Relaxed structures: SiO2

Biaxial strain was applied to SiO2 in the (11-20) plane. Positive strain is tensile. The atoms and the rest of the lattice relaxed, so that the only stress is the imposed one.

SiO2 (P6222), unstable to distortion according to a learned potential, relaxed in LDA (Quantum ESPRESSO):
{"group": "P6_222", "cell": {"a": 5.042, "c": 5.529}, "sites": [["O", "6j", 0.2077, 0.4153, 0.5], ["Si", "3c", 0, 0.5, "2/3"]]}

SiO2 (P6222), +1% biaxial strain in the (11-20) plane, relaxed in LDA (Quantum ESPRESSO):
{"group": "C222", "cell": {"a": 4.988, "b": 8.82, "c": 5.585}, "sites": [["O", "4g", 0, 0.2078, 0], ["O", "8l", 0.1877, 0.3951, 0.6659], ["Si", "2c", 0, 0.5, 0.5], ["Si", "4k", 0.25, 0.25, 0.8315]]}

SiO2 (P6222), +2% biaxial strain in the (11-20) plane, relaxed in LDA (Quantum ESPRESSO):
{"group": "C222", "cell": {"a": 4.935, "b": 8.907, "c": 5.64}, "sites": [["O", "4g", 0, 0.2078, 0], ["O", "8l", 0.1866, 0.3942, 0.6654], ["Si", "2c", 0, 0.5, 0.5], ["Si", "4k", 0.25, 0.25, 0.8298]]}

SiO2 (P6222), +3% biaxial strain in the (11-20) plane, relaxed in LDA (Quantum ESPRESSO):
{"group": "C222", "cell": {"a": 4.882, "b": 8.994, "c": 5.695}, "sites": [["O", "4g", 0, 0.2076, 0], ["O", "8l", 0.1854, 0.3933, 0.665], ["Si", "2c", 0, 0.5, 0.5], ["Si", "4k", 0.25, 0.25, 0.8283]]}

SiO2 (P6222), +3% biaxial strain in the (11-20) plane, other dimensions held, relaxed in LDA (Quantum ESPRESSO):
{"group": "C222", "cell": {"a": 5.042, "b": 8.994, "c": 5.695}, "sites": [["O", "4g", 0, 0.2119, 0], ["O", "8l", 0.1814, 0.3929, 0.6658], ["Si", "2c", 0, 0.5, 0.5], ["Si", "4k", 0.25, 0.25, 0.8309]]}
